Computed properties of Ir2PtNiAl4 (P4mm)

The starting structure is that of NiAl (Pm-3m), with 1/2 of the Ni replaced by Ir and 1/4 of the Ni replaced by Pt in one ordered arrangement.

How was it computed?
Structure relaxed by r2SCAN in our DFT code. Relaxed separately: PBEsol (our DFT code) and the machine-learned potential MACE-MPA-0.

Computing times, on virtual CPUs of a shared AMD EPYC server
Method | k-points | One run
r2SCAN (our DFT code) | 12×12×3 | 67 s on 1 CPU
r2SCAN (VASP) | 12×12×3 | not given
PBEsol (our DFT code) | 12×12×3 | 39 s on 1 CPU
MS-PBEl (VASP) | 12×12×3 | not given
r2SCAN+rVV10 (our DFT code) | 12×12×3 | 42 s on 1 CPU
HSE06 (our DFT code) | 11×11×3 | 73 s on 4 CPUs
MACE-MPA-0 | n/a | under 1 s on 1 CPU
One run is the wall time to compute the 8-atom cell from scratch, at fixed geometry with those k-points, plus any analysis of its bands, orbitals and charges, which differs between methods.

The properties listed below are for a state with no moment on Ni. The density of states is a broadened average over interpolated bands, and can be 20% or more from the value at the Fermi level itself.

What does the calculation predict?
Formation energy (eV/atom): r2SCAN gives −0.931, PBEsol gives −0.864, MACE-MPA-0 gives −0.870
Volume per atom (Å³): r2SCAN gives 13.26, PBEsol gives 13.21, MACE-MPA-0 gives 13.47
Bulk modulus (GPa): PBEsol gives 215, MACE-MPA-0 gives 219
Density of states at E_F (states/eV per atom): r2SCAN gives 0.24, PBEsol gives 0.27
Shear modulus (GPa): PBEsol gives 86, MACE-MPA-0 gives 70
Debye temperature from elasticity (K): PBEsol gives 381, MACE-MPA-0 gives 348

It has no band gap in r2SCAN. It has none in HSE06 either.

What is known of its stability?
At 0 K, PBEsol finds no imaginary vibration at the zone centre.

Where are the atoms?
data_Ir2PtNiAl4
_symmetry_space_group_name_H-M 'P4mm'
_symmetry_Int_Tables_number 99
_cell_length_a 2.949
_cell_length_b 2.949
_cell_length_c 12.202
_cell_angle_alpha 90
_cell_angle_beta 90
_cell_angle_gamma 90
loop_
_atom_site_label
_atom_site_fract_x
_atom_site_fract_y
_atom_site_fract_z
Al1 0.5 0.5 0.1221
Al2 0.5 0.5 0.3909
Al3 0.5 0.5 0.6177
Al4 0.5 0.5 0.8689
Ni1 0 0 0.5055
Ir1 0 0 0.9957
Ir2 0 0 0.7442
Pt1 0 0 0.255